Relaxed structures: GeS2

In GeS2, one Ge atom in 18 was replaced by In or Pb. All runs used one cell of 54 atoms, in which the atoms and the lattice relaxed.

In substituting for Ge in GeS2 (P42/nmc), 1 in 18, spin-polarized, relaxed in r2SCAN+D3(BJ) (our DFT code):
{"group": "P-4m2", "cell": {"a": 10.456, "c": 11.084}, "sites": [["Ge", "1b", 0.5, 0.5, 0], ["Ge", "4h", 0.1666, 0.1666, 0], ["Ge", "4i", 0.333, 0.333, 0.5], ["Ge", "4j", 0, 0.3344, 0.5073], ["Ge", "4k", 0.1669, 0.5, 0.0026], ["In", "1d", 0, 0, 0.5], ["S", "2g", 0, 0.5, 0.1293], ["S", "2g", 0, 0.5, 0.6308], ["S", "4j", 0, 0.1662, 0.1269], ["S", "4j", 0, 0.181, 0.6398], ["S", "4k", 0.3334, 0.5, 0.6267], ["S", "4k", 0.3345, 0.5, 0.1281], ["S", "8l", 0.1645, 0.3336, 0.3756], ["S", "8l", 0.1664, 0.3345, 0.875]]}

In substituting for Ge in GeS2 (P42/nmc), 1 in 18, spin-polarized, relaxed in rVV10 (our DFT code):
{"group": "P-4m2", "cell": {"a": 10.653, "c": 10.933}, "sites": [["Ge", "1b", 0.5, 0.5, 0], ["Ge", "4h", 0.1666, 0.1666, 0], ["Ge", "4i", 0.333, 0.333, 0.5], ["Ge", "4j", 0, 0.3343, 0.507], ["Ge", "4k", 0.167, 0.5, 0.0034], ["In", "1d", 0, 0, 0.5], ["S", "2g", 0, 0.5, 0.1346], ["S", "2g", 0, 0.5, 0.6346], ["S", "4j", 0, 0.166, 0.1317], ["S", "4j", 0, 0.1807, 0.6438], ["S", "4k", 0.3334, 0.5, 0.6312], ["S", "4k", 0.3348, 0.5, 0.1332], ["S", "8l", 0.1648, 0.3336, 0.3709], ["S", "8l", 0.1662, 0.3348, 0.8709]]}

In substituting for Ge in GeS2 (P42/nmc), 1 in 18, spin-polarized, relaxed in LDA (CP2K):
{"group": "P-4m2", "cell": {"a": 10.33, "c": 10.511}, "sites": [["Ge", "1b", 0.5, 0.5, 0], ["Ge", "4h", 0.1666, 0.1666, 0], ["Ge", "4i", 0.333, 0.333, 0.5], ["Ge", "4j", 0, 0.3342, 0.5075], ["Ge", "4k", 0.167, 0.5, 0.0037], ["In", "1d", 0, 0, 0.5], ["S", "2g", 0, 0.5, 0.1376], ["S", "2g", 0, 0.5, 0.6377], ["S", "4j", 0, 0.166, 0.1344], ["S", "4j", 0, 0.1809, 0.6474], ["S", "4k", 0.3335, 0.5, 0.6337], ["S", "4k", 0.335, 0.5, 0.1361], ["S", "8l", 0.1646, 0.3336, 0.3686], ["S", "8l", 0.166, 0.335, 0.8684]]}

Pb substituting for Ge in GeS2 (P42/nmc), 1 in 18, relaxed in r2SCAN+D3(BJ) (our DFT code):
{"group": "P-4m2", "cell": {"a": 10.491, "c": 11.031}, "sites": [["Ge", "1b", 0.5, 0.5, 0], ["Ge", "4h", 0.1667, 0.1667, 0], ["Ge", "4i", 0.3332, 0.3332, 0.5], ["Ge", "4j", 0, 0.3377, 0.5058], ["Ge", "4k", 0.1668, 0.5, 0.0021], ["Pb", "1d", 0, 0, 0.5], ["S", "2g", 0, 0.5, 0.1288], ["S", "2g", 0, 0.5, 0.6331], ["S", "4j", 0, 0.1666, 0.1271], ["S", "4j", 0, 0.1843, 0.6424], ["S", "4k", 0.3336, 0.5, 0.627], ["S", "4k", 0.3341, 0.5, 0.128], ["S", "8l", 0.1643, 0.3334, 0.3759], ["S", "8l", 0.1668, 0.3342, 0.8743]]}

Pb substituting for Ge in GeS2 (P42/nmc), 1 in 18, relaxed in rVV10 (our DFT code):
{"group": "P-4m2", "cell": {"a": 10.692, "c": 10.876}, "sites": [["Ge", "1b", 0.5, 0.5, 0], ["Ge", "4h", 0.1667, 0.1667, 0], ["Ge", "4i", 0.3332, 0.3332, 0.5], ["Ge", "4j", 0, 0.3376, 0.5056], ["Ge", "4k", 0.1669, 0.5, 0.0027], ["Pb", "1d", 0, 0, 0.5], ["S", "2g", 0, 0.5, 0.1339], ["S", "2g", 0, 0.5, 0.637], ["S", "4j", 0, 0.1666, 0.1317], ["S", "4j", 0, 0.1847, 0.6473], ["S", "4k", 0.3336, 0.5, 0.6316], ["S", "4k", 0.3344, 0.5, 0.133], ["S", "8l", 0.1644, 0.3333, 0.3712], ["S", "8l", 0.1669, 0.3343, 0.87]]}

Pb substituting for Ge in GeS2 (P42/nmc), 1 in 18, relaxed in LDA (CP2K):
{"group": "P-4m2", "cell": {"a": 10.363, "c": 10.449}, "sites": [["Ge", "1b", 0.5, 0.5, 0], ["Ge", "4h", 0.1667, 0.1667, 0], ["Ge", "4i", 0.3332, 0.3332, 0.5], ["Ge", "4j", 0, 0.3373, 0.5054], ["Ge", "4k", 0.167, 0.5, 0.0023], ["Pb", "1d", 0, 0, 0.5], ["S", "2g", 0, 0.5, 0.1362], ["S", "2g", 0, 0.5, 0.6398], ["S", "4j", 0, 0.1667, 0.1345], ["S", "4j", 0, 0.1827, 0.6489], ["S", "4k", 0.3336, 0.5, 0.6344], ["S", "4k", 0.3343, 0.5, 0.1356], ["S", "8l", 0.1645, 0.3334, 0.3684], ["S", "8l", 0.1669, 0.3342, 0.867]]}
